Mg2InVO6 (R3)

The starting structure is that of MnGeO3 (R-3), with Mn replaced by Mg and Ge replaced by equal parts of In and V in one ordered arrangement.

How was it computed?
VASP relaxed the cell in PBEsol, with PBE PAW potentials (O, Mg, V_sv, In_d), a 520 eV cutoff, Gaussian smearing of 0.02 eV. That geometry also served for G0W0@HSE06 (VASP) and LDA+U (GPAW; U = 3.25 eV on V 3d).

Computing times, on virtual CPUs of a shared AMD EPYC server
Method | k-points | One run
PBEsol (VASP) | 6×6×6 | not given
LDA+U (GPAW) | 6×6×6 | 5.2 min on 2 CPUs
r2SCAN (VASP) | 6×6×6 | not given
TM (VASP) | 6×6×6 | not given
DSH (VASP) | 4×4×4 | not given
HSE06 (VASP) | 3×3×3 | not given
G0W0@HSE06 (VASP) | 2×2×2 | not given
evGW0@r2SCAN (VASP) | 2×2×2 | not given
RPA@r2SCAN (VASP) | n/a | not given
PBEsol+DMFT (w2dynamics) | 8×8×8 | not given
One run is the wall time to compute the 10-atom cell from scratch, at fixed geometry with those k-points, plus any analysis of its bands, orbitals and charges, which differs between methods. One run of DSH (VASP) leaves out the run for its permittivity. Semilocal runs correct the energies, forces and stresses of HSE06 (VASP) for a coarse k-mesh, and a single run's time leaves them out. The RPA's time for a cell covers about twenty starts of its program, on the primitive cell and several k-meshes, which count as one run. DMFT's k-points and times are for primitive cells, which can have fewer atoms, and one run covers its bands and all the iterations of its loop.

The G0W0@HSE06 gap is rough, as its basis and k-mesh aren't fully converged.

Where are the atoms?
The crystal is trigonal, R3 (No. 146, hexagonal axes), with a = 5.199 Å, c = 13.629 Å. Its sites are O 9b (0.3982, 0.0377, 0.0871), 9b (0.3444, 0.2957, 0.2498); Mg 3a (0, 0, 0.3560), 3a (0, 0, 0.6471); V 3a (0, 0, 0.8577); In 3a (0, 0, 0.1285).

What is known of its stability?
At 0 K, PBEsol finds no imaginary vibration at the zone centre. The RPA's numerical error is about 5 meV per atom in a crystal with a clear gap and 15 in one without, or at times three times that, so it doesn't resolve smaller differences. In RPA@r2SCAN (VASP), at the PBEsol geometry and so with some strain energy, this crystal's formation energy from the elements is −2.462 eV/atom.

What does the calculation predict?
Property | Method and value
Band gap (eV) | PBEsol gives 1.77, G0W0@HSE06 gives 3.87, LDA+U gives 1.99
Formation energy (eV/atom) | PBEsol gives −2.358
Volume per atom (Å³) | PBEsol gives 10.64
Mean static permittivity | PBEsol gives 18.3
Bulk modulus (GPa) | PBEsol gives 140

In PBEsol the gap is nearly direct; the valence edge is mainly O p; the conduction edge is mainly V d. The self-consistent evGW0@r2SCAN in the program VASP gives a band gap of 4.05 eV. The Bethe-Salpeter method G0W0+BSE in the program VASP has no result, as it failed a test of convergence. Dynamical mean-field theory (PBEsol+DMFT in w2dynamics; U = 5.8 eV and J = 0.64 eV on V d; a static U of 8 eV on O p) describes the paramagnet at 600 K. Such results depend on U and J, and a gap is typically 0.6 eV off. The paramagnet is an insulator, whose states are 2% V d just below the gap and 76% just above. It has a gap of about 2.5 eV and no large unscreened d moment.